Relaxed structures: TiNbN2

In TiNbN2, every Ti atom was replaced by V, Cr or Hf. Each began in the structure of TiNbN2, and the atoms and the lattice relaxed within its symmetry.

TiNbN2 (P-6m2), relaxed in optB88-vdW (VASP):
{"group": "P-6m2", "cell": {"a": 2.944, "c": 5.595}, "sites": [["N", "2h", "1/3", "2/3", 0.2428], ["Nb", "1f", "2/3", "1/3", 0.5], ["Ti", "1e", "2/3", "1/3", 0]]}

VNbN2 (P-6m2), relaxed in optB88-vdW (VASP):
{"group": "P-6m2", "cell": {"a": 2.876, "c": 5.563}, "sites": [["N", "2h", "1/3", "2/3", 0.2326], ["Nb", "1f", "2/3", "1/3", 0.5], ["V", "1e", "2/3", "1/3", 0]]}

CrNbN2 (P-6m2), spin-polarized, relaxed in PBEsol (Quantum ESPRESSO):
{"group": "P-6m2", "cell": {"a": 2.828, "c": 5.412}, "sites": [["Cr", "1e", "2/3", "1/3", 0], ["N", "2h", "1/3", "2/3", 0.2319], ["Nb", "1f", "2/3", "1/3", 0.5]]}

CrNbN2 (P-6m2), spin-polarized, relaxed in optB88-vdW (VASP):
{"group": "P-6m2", "cell": {"a": 2.874, "c": 5.479}, "sites": [["Cr", "1e", "2/3", "1/3", 0], ["N", "2h", "1/3", "2/3", 0.231], ["Nb", "1f", "2/3", "1/3", 0.5]]}

HfNbN2 (P-6m2), relaxed in PBEsol (Quantum ESPRESSO):
{"group": "P-6m2", "cell": {"a": 2.994, "c": 5.732}, "sites": [["Hf", "1e", "2/3", "1/3", 0], ["N", "2h", "1/3", "2/3", 0.257], ["Nb", "1f", "2/3", "1/3", 0.5]]}

HfNbN2 (P-6m2), relaxed in optB88-vdW (VASP):
{"group": "P-6m2", "cell": {"a": 3.03, "c": 5.801}, "sites": [["Hf", "1e", "2/3", "1/3", 0], ["N", "2h", "1/3", "2/3", 0.2539], ["Nb", "1f", "2/3", "1/3", 0.5]]}

HfNbN2 (P-6m2), held on the lattice of TiNbN2, relaxed in PBEsol (Quantum ESPRESSO):
{"group": "P-6m2", "cell": {"a": 2.907, "c": 5.521}, "sites": [["Hf", "1e", "2/3", "1/3", 0], ["N", "2h", "1/3", "2/3", 0.2561], ["Nb", "1f", "2/3", "1/3", 0.5]]}

HfNbN2 (P-6m2), held on the lattice of TiNbN2, relaxed in optB88-vdW (VASP):
{"group": "P-6m2", "cell": {"a": 2.944, "c": 5.595}, "sites": [["Hf", "1e", "2/3", "1/3", 0], ["N", "2h", "1/3", "2/3", 0.2534], ["Nb", "1f", "2/3", "1/3", 0.5]]}
